Computed properties of Ti6PtAs2 (P-62m)

This crystal was modelled from Ti6NiAs2 (P-62m) by replacing Ni by Pt.

Method
r2SCAN: meta-GGA DFT, gave the structure
HSE06: hybrid DFT, relaxed for itself
PBEsol: plane-wave DFT, relaxed for itself

Computing times, on virtual CPUs of a shared Intel Xeon server
Method | k-points | One run
r2SCAN | 5×5×9 | 1.7 min on 1 CPU
PBEsol | 5×5×9 | 59 s on 1 CPU
r2SCAN+SOC | 5×5×9 | 3 min on 1 CPU
HSE06 | 5×5×9 | 1.9 min on 6 CPUs
PBEsol+DMFT (w2dynamics) | 12×6×6 | not given
One run is the wall time to compute the 9-atom cell from scratch, at fixed geometry with those k-points, plus any analysis of its bands, orbitals and charges, which differs between methods. DMFT's k-points and times are for primitive cells, which can have fewer atoms, and one run covers its bands and all the iterations of its loop.

The resistivity is only the part that phonons cause in a perfect, ordered crystal, by the Boltzmann equation with harmonic phonons and no thermal expansion. In tests, half of 74 compounds measured 1.1 to 2 times r2SCAN's value, or 1.2 to 2.1 times PBEsol's, in part from their defects. A quarter measured more, carbides often several times as much, and a few about a third less than was computed. Spin-orbit coupling is left out, and can matter with Pt: in tests with Ta, W, Re, Ir and Pt, leaving it out put the resistivity 4 to 36% low. The mean over directions is the inverse of the mean conductivity, and is near a polycrystal's value. HSE06 tends to make a metal's bands too wide and its moments too large, so a GGA is often nearer to measurement.

Properties
Method | Formation energy (eV/atom) | Volume per atom (Å³) | Resistivity from phonons at 300 K (mean over directions), in μΩ cm | Bulk modulus (GPa)
r2SCAN | −0.869 | 16.29 | 52.0 | n/a
HSE06 | −0.884 | 16.08 | n/a | n/a
PBEsol | −0.824 | 15.89 | 50.4 | 154

It has no band gap in r2SCAN, and the states at the Fermi level are mainly Ti d. It has none in HSE06 either. Dynamical mean-field theory (PBEsol+DMFT in w2dynamics; U = 3.7 eV and J = 0.57 eV on Ti d; a static U of 2 eV on As p) describes the paramagnet at 600 K. Such results depend on U and J, and some true Mott insulators stay metals. The paramagnet is a Fermi liquid. It has a mass enhancement of 1.2 and no large unscreened d moment.

Stability
At 0 K, r2SCAN finds no imaginary vibration in a supercell of 144 atoms.

Structure
Hexagonal, P-62m (No. 189), with a = 7.033 Å, c = 3.423 Å
Ti 3f (0, 0.4137, 0), 3g (0, 0.7364, 1/2)
Pt 1a (0, 0, 0)
As 2d (1/3, 2/3, 1/2)